Relaxed structures: Mo12Ir2PtAl

One point defect at a time was put into Mo12Ir2PtAl: Ir-on-Mo antisite (next to 4 Ir and 10 Mo); Ir-on-Mo antisite (next to 3 Ir, 10 Mo and 1 Pt). The perfect cell has 32 atoms. Its lattice was held, and the atoms relaxed.

Mo12Ir2PtAl (Pmm2), relaxed in r2SCAN:
{"group": "Pmm2", "cell": {"a": 4.958, "b": 4.968, "c": 9.951}, "sites": [["Al", "1a", 0, 0, 0.5004], ["Ir", "1a", 0, 0, 0.002], ["Ir", "1d", 0.5, 0.5, 0.2462], ["Mo", "1b", 0, 0.5, 0.1237], ["Mo", "1b", 0, 0.5, 0.3763], ["Mo", "1b", 0, 0.5, 0.6222], ["Mo", "1b", 0, 0.5, 0.8778], ["Mo", "2e", 0.2467, 0, 0.7477], ["Mo", "2e", 0.249, 0, 0.2531], ["Mo", "2h", 0.5, 0.2447, 0.0008], ["Mo", "2h", 0.5, 0.2475, 0.4986], ["Pt", "1d", 0.5, 0.5, 0.7511]]}

Mo12Ir2PtAl (Pmm2), relaxed in PBEsol:
{"group": "Pmm2", "cell": {"a": 4.933, "b": 4.941, "c": 9.896}, "sites": [["Al", "1a", 0, 0, 0.5004], ["Ir", "1a", 0, 0, 0.0014], ["Ir", "1d", 0.5, 0.5, 0.2476], ["Mo", "1b", 0, 0.5, 0.1242], ["Mo", "1b", 0, 0.5, 0.3762], ["Mo", "1b", 0, 0.5, 0.6225], ["Mo", "1b", 0, 0.5, 0.8771], ["Mo", "2e", 0.2472, 0, 0.7486], ["Mo", "2e", 0.249, 0, 0.2521], ["Mo", "2h", 0.5, 0.2466, 0.0009], ["Mo", "2h", 0.5, 0.2475, 0.4985], ["Pt", "1d", 0.5, 0.5, 0.7504]]}

A neutral Ir-on-Mo antisite (next to 4 Ir and 10 Mo) in Mo12Ir2PtAl (Pmm2), 32-atom cell, relaxed in r2SCAN:
{"group": "Fmm2", "cell": {"a": 9.915, "b": 9.936, "c": 19.903}, "sites": [["Al", "8c", 0, 0.2499, 0.5004], ["Ir", "4a", 0, 0, 0.6875], ["Ir", "8c", 0, 0.2384, 0.248], ["Ir", "8d", 0.244, 0, 0.1269], ["Mo", "4a", 0, 0, 0.0623], ["Mo", "4a", 0, 0, 0.1875], ["Mo", "4a", 0, 0, 0.3112], ["Mo", "4a", 0, 0, 0.4387], ["Mo", "4a", 0, 0, 0.5598], ["Mo", "4a", 0, 0, 0.8135], ["Mo", "4a", 0, 0, 0.9395], ["Mo", "16e", 0.1229, 0.2476, 0.8763], ["Mo", "16e", 0.1254, 0.243, 0.6244], ["Mo", "16e", 0.2379, 0.1268, 0.7491], ["Mo", "16e", 0.2493, 0.1265, 0.0004], ["Pt", "8d", 0.2465, 0, 0.3745]]}

A neutral Ir-on-Mo antisite (next to 4 Ir and 10 Mo) in Mo12Ir2PtAl (Pmm2), 32-atom cell, relaxed in PBEsol:
{"group": "Fmm2", "cell": {"a": 9.867, "b": 9.881, "c": 19.791}, "sites": [["Al", "8c", 0, 0.25, 0.5002], ["Ir", "4a", 0, 0, 0.6873], ["Ir", "8c", 0, 0.2403, 0.2483], ["Ir", "8d", 0.2444, 0, 0.1264], ["Mo", "4a", 0, 0, 0.0622], ["Mo", "4a", 0, 0, 0.1875], ["Mo", "4a", 0, 0, 0.3115], ["Mo", "4a", 0, 0, 0.4385], ["Mo", "4a", 0, 0, 0.5597], ["Mo", "4a", 0, 0, 0.8136], ["Mo", "4a", 0, 0, 0.9393], ["Mo", "16e", 0.1234, 0.2488, 0.8758], ["Mo", "16e", 0.125, 0.2435, 0.6247], ["Mo", "16e", 0.2395, 0.1263, 0.7491], ["Mo", "16e", 0.2493, 0.1265, 0.0005], ["Pt", "8d", 0.248, 0, 0.375]]}

A neutral Ir-on-Mo antisite (next to 3 Ir, 10 Mo and 1 Pt) in Mo12Ir2PtAl (Pmm2), 32-atom cell, relaxed in r2SCAN:
32
Lattice="-4.9577 4.968 0 -4.9577 -4.968 0 4.9577 0 9.9513" pbc="T T T"
Mo -7.437 -1.269 0.018
Ir -4.956 0.003 0.014
Ir -0.002 0.003 0.014
Ir -7.437 1.231 0.027
Mo -2.479 1.218 0.012
Mo -4.885 -2.521 1.23
Mo -5.03 2.447 1.23
Ir -2.479 2.482 2.423
Mo -3.727 -4.95 2.483
Ir -2.479 -2.471 2.517
Mo -6.189 0.018 2.483
Mo -3.724 0.003 2.514
Mo -1.234 0.003 2.514
Mo -4.994 -2.471 3.744
Mo -4.922 2.497 3.744
Mo -2.479 -3.734 4.96
Mo -2.479 -1.214 4.983
Al -4.959 0.01 4.978
Al 0.001 0.01 4.978
Mo -2.479 1.229 4.954
Mo -2.479 3.747 4.955
Mo -0.026 -2.472 6.19
Mo 0.026 2.496 6.19
Mo -6.183 -0.001 7.442
Mo 1.226 -0.001 7.442
Pt -2.479 2.474 7.426
Pt -2.479 -2.482 7.493
Mo -3.738 0.012 7.483
Mo -1.219 0.012 7.483
Mo 0.04 -2.522 8.724
Mo -0.04 2.446 8.724
Mo 2.479 -1.199 9.946

A neutral Ir-on-Mo antisite (next to 3 Ir, 10 Mo and 1 Pt) in Mo12Ir2PtAl (Pmm2), 32-atom cell, relaxed in PBEsol:
32
Lattice="-4.9334 4.9405 0 -4.9334 -4.9405 0 4.9334 0 9.8955" pbc="T T T"
Mo -7.4 -1.263 0.021
Mo -2.467 -1.192 0.002
Ir -4.936 0.002 0.009
Ir 0.002 0.002 0.009
Ir -7.4 1.229 0.023
Mo -2.467 1.214 0.01
Mo -4.869 -2.505 1.228
Mo -4.998 2.435 1.228
Ir -2.467 2.467 2.426
Mo -3.707 -4.925 2.463
Ir -2.467 -2.461 2.504
Mo -6.159 0.015 2.463
Mo -3.706 0.002 2.491
Mo -1.227 0.002 2.491
Mo -4.965 -2.459 3.722
Mo -4.902 2.481 3.722
Mo -2.467 -3.713 4.934
Mo -2.467 1.223 4.928
Mo -2.467 3.725 4.927
Mo -2.467 -1.209 4.951
Al -4.934 0.008 4.95
Al 0.001 0.008 4.95
Mo -0.024 -2.461 6.159
Mo 0.024 2.48 6.159
Pt -2.467 -2.466 7.444
Mo -6.154 0 7.407
Mo -3.717 0.011 7.444
Mo -1.216 0.011 7.444
Mo 1.221 0 7.407
Pt -2.467 2.463 7.384
Mo 0.039 -2.503 8.67
Mo -0.039 2.437 8.67
